Relaxed structures: CaGeTe2

In CaGeTe2, a fraction x of the Ge atoms was replaced by Sn. Every composition used one cell of 12 atoms with 3 of these sites, and the atoms and the lattice relaxed.

CaGeTe2 (P1), relaxed in PBEsol (our DFT code):
12
Lattice="4.2981 0.1343 -4.41 -4.2996 6.2097 -0.0089 4.3011 6.0754 4.4055" pbc="T T T"
Te 2.148 0.101 -2.204
Te 2.148 6.311 -2.211
Ge 2.149 2.901 -1.902
Ge 2.149 9.11 -1.91
Te 0.001 3.085 -0.029
Ca -0.001 6.209 -0.02
Ca 4.299 6.209 -0.019
Te 0.001 9.294 -0.037
Te 4.301 9.294 -0.035
Te 2.15 6.176 2.2
Ge 2.151 8.976 2.502
Ca 4.301 6.075 4.393

CaGeTe2 (P1), relaxed in r2SCAN (GPAW):
12
Lattice="4.342 0.1527 -4.5293 -4.3437 6.3467 -0.031 4.3449 6.1936 4.5028" pbc="T T T"
Te 2.17 6.512 -2.273
Te 2.171 0.166 -2.243
Ge 2.172 9.281 -1.963
Ge 2.172 2.935 -1.933
Te 0 3.143 -0.109
Te 4.343 3.142 -0.107
Te 4.343 9.489 -0.137
Ca 4.343 12.685 -0.054
Ca -0.001 6.338 -0.026
Ca 4.343 6.338 -0.024
Te 2.172 6.36 2.258
Ge 2.174 9.128 2.568

CaGeTe2 (P1), relaxed in optB88-vdW (CP2K):
12
Lattice="4.3982 0.1423 -4.5179 -4.4003 6.3404 -0.017 4.401 6.1971 4.5057" pbc="T T T"
Te 2.198 0.102 -2.258
Te 2.198 6.442 -2.273
Ge 2.2 9.307 -1.96
Ge 2.2 2.967 -1.944
Te 4.4 9.493 -0.057
Te 0 3.153 -0.044
Te 4.4 3.152 -0.042
Ca -0.001 6.338 -0.027
Ca 4.398 6.337 -0.026
Te 2.199 6.299 2.246
Ge 2.201 9.164 2.56
Ca 4.4 6.195 4.494

Ca3SnGe2Te6 (P1), relaxed in r2SCAN (GPAW):
12
Lattice="4.4163 0.1266 -4.5305 -4.416 6.3666 0.0082 4.4134 6.2383 4.5355" pbc="T T T"
Ca 0.001 6.47 -4.499
Te 2.197 0.144 -2.231
Te 2.213 6.415 -2.236
Sn 2.287 9.393 -2.062
Ge 2.156 2.935 -1.907
Te -0.025 3.141 -0.108
Te 4.287 3.146 -0.031
Ca 4.41 6.348 0.021
Ca -0.009 6.351 0.014
Te 4.549 9.514 -0.048
Te 2.202 6.423 2.305
Ge 2.216 9.207 2.623

Ca3SnGe2Te6 (P1), relaxed in optB88-vdW (CP2K):
12
Lattice="4.4639 0.1224 -4.5434 -4.4526 6.3694 0.025 4.4587 6.2591 4.5527" pbc="T T T"
Ca 0.02 6.473 -4.514
Te 2.231 0.08 -2.26
Te 2.248 6.359 -2.245
Sn 2.281 9.423 -2.032
Ge 2.189 2.977 -1.937
Te -0.023 3.155 -0.066
Te 4.393 3.164 0.004
Ca 0.005 6.354 0.013
Ca 4.465 6.366 0.019
Te 4.581 9.541 0.039
Te 2.229 6.402 2.3
Ge 2.206 9.284 2.616

Ca3Sn2GeTe6 (P1), relaxed in r2SCAN (GPAW):
12
Lattice="4.4642 0.1026 -4.5342 -4.4648 6.3879 0.0417 4.4626 6.2833 4.575" pbc="T T T"
Ca -0.001 6.461 -4.458
Te 2.22 0.164 -2.222
Te 2.234 6.402 -2.195
Sn 2.271 9.41 -2.005
Ge 2.185 2.977 -1.883
Te 0.074 3.148 -0.051
Te 4.345 3.146 -0.028
Ca -0.003 6.354 0.062
Ca 4.453 6.364 0.061
Te 4.489 9.545 0.077
Te 2.23 6.351 2.341
Sn 2.275 9.352 2.509

Ca3Sn2GeTe6 (P1), relaxed in optB88-vdW (CP2K):
12
Lattice="4.5142 0.0976 -4.5591 -4.505 6.4068 0.0589 4.5092 6.3185 4.6045" pbc="T T T"
Ca 0.016 6.478 -4.477
Te 2.252 0.123 -2.254
Te 2.271 6.361 -2.206
Sn 2.292 9.464 -1.995
Ge 2.182 3.05 -1.93
Te 0.062 3.166 0.004
Te 4.421 3.165 -0.012
Ca 0.008 6.373 0.065
Ca 4.512 6.384 0.065
Te 4.568 9.586 0.144
Te 2.259 6.343 2.351
Sn 2.27 9.434 2.532
